Relaxed structures: AlB7N8

In AlB7N8, every Al atom was replaced by Sc, In or Sb. Each began in the structure of AlB7N8, and the atoms and the lattice relaxed within its symmetry.

SbB7N8 (P-6m2), unstable to distortion according to a learned potential, relaxed in PBE+D3(BJ) (VASP):
{"group": "P-6m2", "cell": {"a": 2.784, "c": 25.502}, "sites": [["B", "1b", 0, 0, 0.5], ["B", "2g", 0, 0, 0.1024], ["B", "2g", 0, 0, 0.2326], ["B", "2g", 0, 0, 0.3661], ["N", "1c", "1/3", "2/3", 0], ["N", "1d", "1/3", "2/3", 0.5], ["N", "2h", "1/3", "2/3", 0.2327], ["N", "2i", "2/3", "1/3", 0.1055], ["N", "2i", "2/3", "1/3", 0.3661], ["Sb", "1a", 0, 0, 0]]}

ScB7N8 (P-6m2), held on the lattice of AlB7N8, relaxed in PBE+D3(BJ) (VASP):
{"group": "P-6m2", "cell": {"a": 2.611, "c": 26.865}, "sites": [["B", "1b", 0, 0, 0.5], ["B", "2g", 0, 0, 0.1333], ["B", "2g", 0, 0, 0.2556], ["B", "2g", 0, 0, 0.3776], ["N", "1c", "1/3", "2/3", 0], ["N", "1d", "1/3", "2/3", 0.5], ["N", "2h", "1/3", "2/3", 0.2555], ["N", "2i", "2/3", "1/3", 0.1334], ["N", "2i", "2/3", "1/3", 0.3776], ["Sc", "1a", 0, 0, 0]]}
